Relaxed structures: ZrZn2

Hydrostatic pressure was applied to ZrZn2. The atoms and the lattice relaxed at each pressure.

ZrZn2 (Fd-3m), relaxed in SCAN (GPAW):
{"group": "Fd-3m", "origin": 2, "cell": {"a": 7.302}, "sites": [["Zn", "16c", 0, 0, 0], ["Zr", "8b", 0.125, 0.125, 0.625]]}

ZrZn2 (Fd-3m), at 2 GPa, relaxed in r2SCAN (VASP):
{"group": "Fd-3m", "origin": 2, "cell": {"a": 7.304}, "sites": [["Zn", "16c", 0, 0, 0], ["Zr", "8b", 0.125, 0.125, 0.625]]}

ZrZn2 (Fd-3m), at 2 GPa, relaxed in LDA (GPAW):
{"group": "Fd-3m", "origin": 2, "cell": {"a": 7.149}, "sites": [["Zn", "16c", 0, 0, 0], ["Zr", "8b", 0.125, 0.125, 0.625]]}

ZrZn2 (Fd-3m), at 4 GPa, relaxed in r2SCAN (VASP):
{"group": "Fd-3m", "origin": 2, "cell": {"a": 7.265}, "sites": [["Zn", "16c", 0, 0, 0], ["Zr", "8b", 0.125, 0.125, 0.625]]}

ZrZn2 (Fd-3m), at 4 GPa, relaxed in LDA (GPAW):
{"group": "Fd-3m", "origin": 2, "cell": {"a": 7.116}, "sites": [["Zn", "16c", 0, 0, 0], ["Zr", "8b", 0.125, 0.125, 0.625]]}

ZrZn2 (Fd-3m), at 6 GPa, relaxed in r2SCAN (VASP):
{"group": "Fd-3m", "origin": 2, "cell": {"a": 7.23}, "sites": [["Zn", "16c", 0, 0, 0], ["Zr", "8b", 0.125, 0.125, 0.625]]}

ZrZn2 (Fd-3m), at 6 GPa, relaxed in LDA (GPAW):
{"group": "Fd-3m", "origin": 2, "cell": {"a": 7.084}, "sites": [["Zn", "16c", 0, 0, 0], ["Zr", "8b", 0.125, 0.125, 0.625]]}

ZrZn2 (Fd-3m), at 6 GPa, relaxed in SCAN (GPAW):
{"group": "Fd-3m", "origin": 2, "cell": {"a": 7.19}, "sites": [["Zn", "16c", 0, 0, 0], ["Zr", "8b", 0.125, 0.125, 0.625]]}
